Computed properties of BeCd3O4 (I-42m)

This crystal was built from BeZn3O4 (I-42m) by replacing Zn by Cd.

How was it computed?
We optimised the atoms and lattice with plane-wave PBEsol in VASP, keeping the symmetry. We then ran the hybrid HSE06@PBE (GPAW) on the result. For comparison we relaxed it with the machine-learned potential PET-OMat-S.

Computing times, on virtual CPUs of a shared server
Method | k-points | One run
PBEsol (VASP) | 11×11×11 | not given
HSE06@PBE (GPAW) | 6×6×6 | 23 min on 8 CPUs
PET-OMat-S | n/a | under 1 s on 1 CPU
One run is the wall time to compute the 8-atom cell from scratch, at fixed geometry with those k-points, plus any analysis of its bands, orbitals and charges, which differs between methods.

In PBEsol, the valence edge lies off the points of symmetry and was only roughly located, which at times puts the hole mass 10% or more off.

Where are the atoms?
data_BeCd3O4
_symmetry_space_group_name_H-M 'I-42m'
_symmetry_Int_Tables_number 121
_cell_length_a 4.767
_cell_length_b 4.767
_cell_length_c 9.264
_cell_angle_alpha 90
_cell_angle_beta 90
_cell_angle_gamma 90
loop_
_atom_site_label
_atom_site_fract_x
_atom_site_fract_y
_atom_site_fract_z
Be1 0 0 0
O1 0.2973 0.2973 0.3968
Cd1 0 0 0.5
Cd2 0 0.5 0.25

Be has 4 O at 1.67 Å; Cd has 4 O at 2.19 to 2.22 Å.

What is known of its stability?
At 0 K, PET-OMat-S finds no imaginary vibration in a supercell of 64 atoms.

What does the calculation predict?
Property | Method and value
Band gap (eV) | PBEsol gives 0.33, HSE06@PBE gives 1.69
Formation energy (eV/atom) | PBEsol gives −1.414
Volume per atom (Å³) | PBEsol gives 13.16, PET-OMat-S gives 13.71
Bulk modulus (GPa) | PET-OMat-S gives 113
Harmonic-mean electron mass (m_e) | PBEsol gives 0.104
Harmonic-mean hole mass (m_e) | PBEsol gives 1.51

In PBEsol the gap is indirect; the valence edge is mainly O p; the conduction edge is mainly Cd s and O s.